Relaxed structures: Li2CdSiS2Se2

Biaxial strain was applied to Li2CdSiS2Se2 in the (001) plane. Positive strain is tensile. Indices refer to the conventional cell of the ordered crystal (Cc). On the tetragonal axes of the simpler crystal in which S and Se aren't told apart, (001) is of the type {110}. The atoms and the rest of the lattice relaxed, so that the only stress is the imposed one.

Li2CdSiS2Se2 (Cc), relaxed in PBEsol (VASP):
{"group": "Cc", "cell": {"a": 11.231, "b": 7.874, "c": 7.873, "beta": 90.74}, "sites": [["Cd", "4a", 0.4883, 0.2472, 0.5011], ["Li", "4a", 0.2301, 0.4864, 0.7531], ["Li", "4a", 0.2475, 0.0135, 0.7557], ["S", "4a", 0.1055, 0.4681, 0.4998], ["S", "4a", 0.3718, 0.2538, 0.7775], ["Se", "4a", 0.1166, 0.0285, 0.5024], ["Se", "4a", 0.3601, 0.2528, 0.2167], ["Si", "4a", 0.4886, 0.2468, 0.9936]]}

Li2CdSiS2Se2 (Cc), -1.5% biaxial strain in the (001) plane, relaxed in r2SCAN (VASP):
{"group": "Cc", "cell": {"a": 11.07, "b": 7.819, "c": 8.018, "beta": 90.56}, "sites": [["Cd", "4a", 0.4858, 0.2471, 0.503], ["Li", "4a", 0.2294, 0.4885, 0.7523], ["Li", "4a", 0.2452, 0.0131, 0.753], ["S", "4a", 0.1076, 0.468, 0.4996], ["S", "4a", 0.3716, 0.2535, 0.782], ["Se", "4a", 0.1182, 0.0284, 0.5006], ["Se", "4a", 0.3617, 0.2522, 0.2155], ["Si", "4a", 0.489, 0.2467, 0.9939]]}

Li2CdSiS2Se2 (Cc), -1.5% biaxial strain in the (001) plane, relaxed in PBEsol (VASP):
{"group": "Cc", "cell": {"a": 11.062, "b": 7.756, "c": 7.955, "beta": 90.64}, "sites": [["Cd", "4a", 0.0143, 0.2471, 0.4989], ["Li", "4a", 0.2536, 0.0137, 0.2445], ["Li", "4a", 0.2717, 0.4859, 0.2472], ["S", "4a", 0.1282, 0.2545, 0.221], ["S", "4a", 0.3921, 0.4696, 0.5002], ["Se", "4a", 0.1401, 0.2536, 0.7843], ["Se", "4a", 0.3805, 0.0266, 0.4975], ["Si", "4a", 0.0109, 0.2473, 0.0064]]}

Li2CdSiS2Se2 (Cc), -0.75% biaxial strain in the (001) plane, relaxed in r2SCAN (VASP):
{"group": "Cc", "cell": {"a": 11.155, "b": 7.878, "c": 7.975, "beta": 90.65}, "sites": [["Cd", "4a", 0.487, 0.2467, 0.5028], ["Li", "4a", 0.2314, 0.4878, 0.7528], ["Li", "4a", 0.2454, 0.012, 0.7531], ["S", "4a", 0.1066, 0.4672, 0.4999], ["S", "4a", 0.3715, 0.2521, 0.7812], ["Se", "4a", 0.1163, 0.0292, 0.5004], ["Se", "4a", 0.3615, 0.2522, 0.2158], ["Si", "4a", 0.4888, 0.2462, 0.9939]]}

Li2CdSiS2Se2 (Cc), -0.75% biaxial strain in the (001) plane, relaxed in PBEsol (VASP):
{"group": "Cc", "cell": {"a": 11.146, "b": 7.815, "c": 7.913, "beta": 90.69}, "sites": [["Cd", "4a", 0.487, 0.2471, 0.5011], ["Li", "4a", 0.2293, 0.4861, 0.753], ["Li", "4a", 0.247, 0.0136, 0.7556], ["S", "4a", 0.1067, 0.4689, 0.4998], ["S", "4a", 0.3718, 0.2542, 0.7783], ["Se", "4a", 0.118, 0.0275, 0.5024], ["Se", "4a", 0.3599, 0.2532, 0.2162], ["Si", "4a", 0.4888, 0.2471, 0.9936]]}

Li2CdSiS2Se2 (Cc), +0.75% biaxial strain in the (001) plane, relaxed in r2SCAN (VASP):
{"group": "Cc", "cell": {"a": 11.323, "b": 7.997, "c": 7.903, "beta": 90.71}, "sites": [["Cd", "4a", 0.0104, 0.2472, 0.4975], ["Li", "4a", 0.2535, 0.0131, 0.2465], ["Li", "4a", 0.2684, 0.4881, 0.2468], ["S", "4a", 0.1279, 0.2524, 0.2204], ["S", "4a", 0.3957, 0.4657, 0.5001], ["Se", "4a", 0.1382, 0.2514, 0.7833], ["Se", "4a", 0.3858, 0.0312, 0.4993], ["Si", "4a", 0.0115, 0.2461, 0.0061]]}

Li2CdSiS2Se2 (Cc), +0.75% biaxial strain in the (001) plane, relaxed in PBEsol (VASP):
{"group": "Cc", "cell": {"a": 11.314, "b": 7.933, "c": 7.836, "beta": 90.78}, "sites": [["Cd", "4a", 0.4894, 0.2472, 0.5012], ["Li", "4a", 0.2309, 0.4866, 0.7531], ["Li", "4a", 0.2479, 0.0135, 0.7558], ["S", "4a", 0.1044, 0.4674, 0.4998], ["S", "4a", 0.3719, 0.2535, 0.7769], ["Se", "4a", 0.1152, 0.0293, 0.5024], ["Se", "4a", 0.3603, 0.2525, 0.2172], ["Si", "4a", 0.4885, 0.2466, 0.9936]]}

Li2CdSiS2Se2 (Cc), +1.5% biaxial strain in the (001) plane, relaxed in r2SCAN (VASP):
{"group": "Cc", "cell": {"a": 11.408, "b": 8.057, "c": 7.869, "beta": 90.75}, "sites": [["Cd", "4a", 0.4907, 0.2475, 0.5023], ["Li", "4a", 0.232, 0.4894, 0.753], ["Li", "4a", 0.2471, 0.0135, 0.7542], ["S", "4a", 0.1031, 0.465, 0.4996], ["S", "4a", 0.3722, 0.2527, 0.7789], ["Se", "4a", 0.113, 0.0322, 0.5011], ["Se", "4a", 0.362, 0.2507, 0.2171], ["Si", "4a", 0.4884, 0.2459, 0.9938]]}

Li2CdSiS2Se2 (Cc), +1.5% biaxial strain in the (001) plane, relaxed in PBEsol (VASP):
{"group": "Cc", "cell": {"a": 11.399, "b": 7.992, "c": 7.802, "beta": 90.81}, "sites": [["Cd", "4a", 0.0096, 0.2472, 0.4987], ["Li", "4a", 0.2517, 0.0133, 0.2441], ["Li", "4a", 0.2684, 0.4868, 0.2469], ["S", "4a", 0.128, 0.2531, 0.2236], ["S", "4a", 0.3967, 0.4668, 0.5002], ["Se", "4a", 0.1395, 0.2521, 0.7824], ["Se", "4a", 0.3861, 0.0302, 0.4977], ["Si", "4a", 0.0116, 0.2463, 0.0063]]}

Li2CdSiS2Se2 (Cc), +1.5% biaxial strain in the (001) plane, other dimensions held, relaxed in r2SCAN (VASP):
{"group": "Cc", "cell": {"a": 11.408, "b": 8.057, "c": 7.938, "beta": 90.7}, "sites": [["Cd", "4a", 0.0102, 0.2476, 0.4976], ["Li", "4a", 0.2534, 0.0133, 0.2459], ["Li", "4a", 0.2685, 0.4886, 0.2473], ["S", "4a", 0.1271, 0.2523, 0.2201], ["S", "4a", 0.3968, 0.4654, 0.5005], ["Se", "4a", 0.1373, 0.251, 0.7835], ["Se", "4a", 0.3868, 0.032, 0.4989], ["Si", "4a", 0.0114, 0.2458, 0.0062]]}

Li2CdSiS2Se2 (Cc), +1.5% biaxial strain in the (001) plane, other dimensions held, relaxed in PBEsol (VASP):
{"group": "Cc", "cell": {"a": 11.399, "b": 7.992, "c": 7.873, "beta": 90.74}, "sites": [["Cd", "4a", 0.4896, 0.2472, 0.5016], ["Li", "4a", 0.2312, 0.4869, 0.7528], ["Li", "4a", 0.2477, 0.0132, 0.7553], ["S", "4a", 0.1035, 0.4671, 0.4997], ["S", "4a", 0.3726, 0.2528, 0.7775], ["Se", "4a", 0.114, 0.0299, 0.502], ["Se", "4a", 0.3614, 0.252, 0.2173], ["Si", "4a", 0.4885, 0.2462, 0.9937]]}
